Relaxed structures: Ti3GaC

Films of Ti3GaC were cut with (100) or (101) faces. Each has the bulk's composition, and bare surfaces. Indices refer to the conventional cell of the ordered crystal (P4/mbm). On the cubic axes of the simpler crystal in which Ti and Ga aren't told apart, (100) is of the type {110} and (101) is of the type {211}. The in-plane lattice was held at the bulk's, and all atoms relaxed.

The (101) surface of Ti3GaC (P4/mbm), 11.8 Å film, relaxed in r2SCAN:
35
Lattice="5.8309 0 0 0 7.1776 0 0 0 24.6279" pbc="T T F"
Ti 4.477 4.768 6.671
C 5.824 5.95 7.235
Ga 5.705 2.421 7.358
Ti 2.739 2.497 7.397
Ti 1.648 7.04 7.774
Ti 4.562 0.116 8.157
C 2.898 1.132 8.874
Ti 0.243 4.736 8.902
Ga 3.021 4.801 8.957
Ti 1.277 2.157 9.713
Ti 4.206 2.452 9.88
C 0.01 3.535 10.605
Ti 2.841 7.079 10.577
Ga 5.778 7.121 10.638
Ti 1.641 4.551 11.414
Ti 4.545 4.846 11.551
Ti 0 2.313 12.314
Ga 2.915 2.313 12.314
C 2.915 5.902 12.314
Ti 1.286 6.958 13.077
Ti 4.19 0.076 13.214
C 5.821 1.092 14.022
Ga 0.053 4.683 13.99
Ti 2.989 4.725 14.051
Ti 1.625 2.175 14.748
Ti 4.553 2.47 14.915
Ga 2.81 7.003 15.671
Ti 5.588 7.068 15.726
C 2.933 3.495 15.754
Ti 1.269 4.511 16.471
Ti 4.183 4.764 16.854
Ti 3.092 2.13 17.231
Ga 0.126 2.205 17.27
C 0.007 5.855 17.393
Ti 1.354 7.036 17.957

The (101) surface of Ti3GaC (P4/mbm), 11.8 Å film, relaxed in PBEsol:
35
Lattice="5.7965 0 0 0 7.1288 0 0 0 24.6279" pbc="T T F"
Ti 4.412 4.734 6.716
C 5.791 5.888 7.25
Ga 5.66 2.396 7.41
Ti 2.731 2.468 7.424
Ti 1.627 6.989 7.832
Ti 4.531 0.091 8.19
C 2.887 1.119 8.898
Ti 0.228 4.699 8.923
Ga 3 4.767 8.997
Ti 1.282 2.148 9.734
Ti 4.182 2.432 9.894
C 0.008 3.509 10.616
Ti 2.828 7.041 10.598
Ga 5.748 7.068 10.645
Ti 1.624 4.524 11.421
Ti 4.514 4.81 11.557
Ti 0 2.298 12.314
Ga 2.898 2.298 12.314
C 2.898 5.862 12.314
Ti 1.283 6.914 13.07
Ti 4.173 0.072 13.207
C 5.789 1.086 14.012
Ga 0.049 4.656 13.983
Ti 2.969 4.683 14.03
Ti 1.615 2.163 14.734
Ti 4.514 2.447 14.894
Ga 2.797 6.957 15.631
C 2.909 3.476 15.73
Ti 5.569 7.025 15.705
Ti 1.266 4.504 16.438
Ti 4.17 4.735 16.796
Ti 3.065 2.127 17.204
Ga 0.137 2.199 17.217
C 0.006 5.836 17.378
Ti 1.385 6.99 17.911
